Relaxed structures: VTaC2

In VTaC2, one Ta atom in 7 was replaced by Ti, Nb or W. All runs used one cell of 28 atoms, in which the atoms and the lattice relaxed.

VTaC2 (R-3m), relaxed in LDA (GPAW):
{"group": "R-3m", "cell": {"a": 3.03, "c": 14.648}, "sites": [["C", "6c", 0, 0, 0.2544], ["Ta", "3b", 0, 0, 0.5], ["V", "3a", 0, 0, 0]]}

Ti substituting for Ta in VTaC2 (R-3m), 1 in 7, relaxed in LDA (GPAW):
{"group": "R-3", "cell": {"a": 7.985, "c": 14.641}, "sites": [["C", "6c", 0, 0, 0.2542], ["C", "18f", 0.047, 0.8115, 0.4128], ["C", "18f", 0.0477, 0.8098, 0.9214], ["Ta", "18f", 0.0494, 0.8085, 0.167], ["Ti", "3b", 0, 0, 0.5], ["V", "3a", 0, 0, 0], ["V", "18f", 0.0473, 0.813, 0.6654]]}

Nb substituting for Ta in VTaC2 (R-3m), 1 in 7, relaxed in LDA (GPAW):
{"group": "R-3", "cell": {"a": 8.016, "c": 14.65}, "sites": [["C", "6c", 0, 0, 0.2543], ["C", "18f", 0.0475, 0.8096, 0.9211], ["C", "18f", 0.0476, 0.8087, 0.4119], ["Nb", "3b", 0, 0, 0.5], ["Ta", "18f", 0.048, 0.8092, 0.1669], ["V", "3a", 0, 0, 0], ["V", "18f", 0.0477, 0.8112, 0.6663]]}

W substituting for Ta in VTaC2 (R-3m), 1 in 7, relaxed in LDA (GPAW):
{"group": "R-3", "cell": {"a": 8.004, "c": 14.613}, "sites": [["C", "6c", 0, 0, 0.2461], ["C", "18f", 0.0464, 0.236, 0.9124], ["C", "18f", 0.0475, 0.2377, 0.4211], ["Ta", "18f", 0.0485, 0.2396, 0.6672], ["V", "3b", 0, 0, 0.5], ["V", "18f", 0.0475, 0.2345, 0.1657], ["W", "3a", 0, 0, 0]]}
